Relaxed structures: LaRuIn5

One point defect at a time was put into LaRuIn5: Ru vacancy; La-on-In antisite (11-fold site); Ru interstitial. The perfect cell has 28 atoms. Its lattice was held, and the atoms relaxed.

A neutral Ru vacancy in LaRuIn5 (P4/mmm), 28-atom cell, relaxed in r2SCAN:
{"group": "I4/mmm", "cell": {"a": 9.396, "c": 15.365}, "sites": [["In", "8f", 0.25, 0.25, 0.25], ["In", "16n", 0, 0.2486, 0.0949], ["In", "16n", 0, 0.2495, 0.4047], ["La", "4d", 0, 0.5, 0.25], ["La", "4e", 0, 0, 0.2497], ["Ru", "2b", 0, 0, 0.5], ["Ru", "4c", 0, 0.5, 0]]}

A neutral Ru vacancy in LaRuIn5 (P4/mmm), 28-atom cell, relaxed in PBEsol:
{"group": "I4/mmm", "cell": {"a": 9.313, "c": 15.189}, "sites": [["In", "8f", 0.25, 0.25, 0.25], ["In", "16n", 0, 0.2477, 0.0955], ["In", "16n", 0, 0.2498, 0.4039], ["La", "4d", 0, 0.5, 0.25], ["La", "4e", 0, 0, 0.2505], ["Ru", "2b", 0, 0, 0.5], ["Ru", "4c", 0, 0.5, 0]]}

A neutral Ru vacancy in LaRuIn5 (P4/mmm), 28-atom cell, relaxed in r2SCAN+SOC:
{"group": "I4/mmm", "cell": {"a": 9.397, "c": 15.355}, "sites": [["In", "8f", 0.25, 0.25, 0.25], ["In", "16n", 0, 0.2485, 0.0949], ["In", "16n", 0, 0.2495, 0.4047], ["La", "4d", 0, 0.5, 0.25], ["La", "4e", 0, 0, 0.2498], ["Ru", "2b", 0, 0, 0.5], ["Ru", "4c", 0, 0.5, 0]]}

A neutral La-on-In antisite (11-fold site) in LaRuIn5 (P4/mmm), 28-atom cell, relaxed in r2SCAN:
28
Lattice="0 9.3958 0 -9.3958 0 0 4.6979 4.6979 7.6827" pbc="T T T"
La -4.698 0.033 0.027
La -4.698 4.665 0.027
In -4.698 2.349 2.405
La 0 2.349 2.423
In -7.018 4.809 2.371
In -2.378 4.809 2.371
In -4.698 7.047 2.381
In 0 7.047 2.38
In -7.018 9.284 2.371
In -2.378 9.284 2.371
Ru 0 4.678 3.848
Ru 0 9.416 3.848
Ru -4.698 4.712 3.854
Ru -4.698 9.382 3.854
In -2.349 4.663 5.294
In 2.349 4.663 5.294
In -4.698 7.047 5.309
In 0 7.047 5.31
In -2.349 9.43 5.294
In 2.349 9.43 5.294
In -4.698 11.745 5.3
In 0 11.745 5.492
In -2.347 7.047 7.602
In 2.347 7.047 7.602
La -4.698 9.475 7.624
La -4.698 14.014 7.624
In -2.32 11.745 7.679
In 2.32 11.745 7.679

A neutral La-on-In antisite (11-fold site) in LaRuIn5 (P4/mmm), 28-atom cell, relaxed in PBEsol:
28
Lattice="0 9.3133 0 -9.3133 0 0 4.6567 4.6567 7.5945" pbc="T T T"
La -4.657 0.029 0.022
La -4.657 4.627 0.022
In -6.958 4.759 2.327
In -2.356 4.759 2.327
In -4.657 6.985 2.337
In 0 6.985 2.338
In -6.958 9.211 2.327
In -2.356 9.211 2.327
In -4.657 2.328 2.36
La 0 2.328 2.387
Ru 0 4.628 3.798
Ru -4.657 4.67 3.807
Ru -4.657 9.3 3.807
Ru 0 9.342 3.798
In -2.33 4.622 5.247
In 2.33 4.622 5.247
In -2.33 9.348 5.247
In 2.33 9.348 5.247
In -4.657 6.985 5.262
In 0 6.985 5.259
In -4.657 11.642 5.255
In 0 11.642 5.436
In -2.323 6.985 7.527
In 2.323 6.985 7.527
La -4.657 9.382 7.546
La -4.657 13.901 7.546
In -2.308 11.642 7.591
In 2.308 11.642 7.591

A neutral La-on-In antisite (11-fold site) in LaRuIn5 (P4/mmm), 28-atom cell, relaxed in r2SCAN+SOC:
28
Lattice="0 9.3967 0 -9.3967 0 0 4.6984 4.6984 7.6773" pbc="T T T"
La -4.698 0.033 0.028
La -4.698 4.665 0.028
In -4.698 2.349 2.403
La 0 2.349 2.415
In -7.02 4.81 2.369
In -2.377 4.81 2.369
In -4.698 7.048 2.379
In 0 7.048 2.379
In -7.02 9.285 2.369
In -2.377 9.285 2.369
Ru 0 4.681 3.847
Ru 0 9.414 3.847
Ru -4.698 4.713 3.851
Ru -4.698 9.382 3.851
In -2.348 4.665 5.29
In 2.348 4.665 5.29
In -4.698 7.048 5.306
In 0 7.048 5.308
In -2.348 9.43 5.29
In 2.348 9.43 5.29
In -4.698 11.746 5.296
In 0 11.746 5.486
In -2.347 7.048 7.596
In 2.347 7.048 7.596
La -4.698 9.478 7.617
La -4.698 14.014 7.617
In -2.319 11.746 7.673
In 2.319 11.746 7.673

A neutral Ru interstitial in LaRuIn5 (P4/mmm), 28-atom cell, relaxed in r2SCAN:
{"group": "I4/mmm", "cell": {"a": 9.396, "c": 15.365}, "sites": [["In", "4d", 0, 0.5, 0.25], ["In", "4e", 0, 0, 0.2508], ["In", "16n", 0, 0.2513, 0.094], ["In", "16n", 0, 0.2523, 0.4031], ["La", "8f", 0.25, 0.25, 0.25], ["Ru", "2b", 0, 0, 0.5], ["Ru", "8h", 0.2466, 0.2466, 0.5]]}

A neutral Ru interstitial in LaRuIn5 (P4/mmm), 28-atom cell, relaxed in PBEsol:
{"group": "I4/mmm", "cell": {"a": 9.313, "c": 15.189}, "sites": [["In", "4d", 0, 0.5, 0.25], ["In", "4e", 0, 0, 0.2521], ["In", "16n", 0, 0.2508, 0.0949], ["In", "16n", 0, 0.2536, 0.4021], ["La", "8f", 0.25, 0.25, 0.25], ["Ru", "2b", 0, 0, 0.5], ["Ru", "8h", 0.2463, 0.2463, 0.5]]}

A neutral Ru interstitial in LaRuIn5 (P4/mmm), 28-atom cell, relaxed in r2SCAN+SOC:
{"group": "I4/mmm", "cell": {"a": 9.397, "c": 15.355}, "sites": [["In", "4d", 0, 0.5, 0.25], ["In", "4e", 0, 0, 0.2508], ["In", "16n", 0, 0.2512, 0.094], ["In", "16n", 0, 0.2523, 0.4031], ["La", "8f", 0.25, 0.25, 0.25], ["Ru", "2b", 0, 0, 0.5], ["Ru", "8h", 0.2466, 0.2466, 0.5]]}
